Au4In7Sb (Amm2)

The starting structure is that of AuIn2 (Fm-3m), with 1/8 of the In replaced by Sb in one ordered arrangement.

We optimised the atoms and lattice with plane-wave PBEsol in VASP, keeping the symmetry. For comparison we relaxed it with the machine-learned potential PET-OMAD-S.

Computing times, on virtual CPUs of a shared server
Method | k-points | One run
PBEsol (VASP) | 7×4×4 | 3.2 min on 2 CPUs
r2SCAN (VASP) | 7×4×4 | 3.1 min on 8 CPUs
PET-OMAD-S | n/a | under 1 s on 1 CPU
One run is the wall time to compute the 12-atom cell from scratch, at fixed geometry with those k-points, plus any analysis of its bands, orbitals and charges, which differs between methods.

The density of states is a broadened average over interpolated bands, and can be 20% or more from the value at the Fermi level itself.

The crystal is orthorhombic (Amm2). Its primitive cell in POSCAR format:
Au4In7Sb
1.0
0 4.6482 0
4.6623 0 -6.5482
-4.6623 0 -6.5482
In Sb Au
7 1 4
Direct
0.5 0.3718 0.3718
0.5 0.1252 0.1252
0 0.3698 0.8806
0 0.1245 0.6259
0 0.8806 0.3698
0 0.6259 0.1245
0.5 0.8781 0.8781
0.5 0.6247 0.6247
0 0.9995 0.9995
0.5 0.0003 0.5014
0.5 0.5014 0.0003
0 0.4981 0.4981

At 0 K, PET-OMAD-S finds no imaginary vibration in a supercell of 24 atoms.

Formation energy (eV/atom): PBEsol gives −0.219, PET-OMAD-S gives −0.212
Volume per atom (Å³): PBEsol gives 23.65, PET-OMAD-S gives 23.59
Bulk modulus (GPa): PET-OMAD-S gives 70
Density of states within 0.4 eV of E_F (states/eV per atom): PBEsol gives 0.32

It has no band gap in PBEsol. With 9×6×6 k-points in place of 7×4×4, PBEsol gives a density of states within 0.4 eV of E_F of 0.35 states/eV per atom.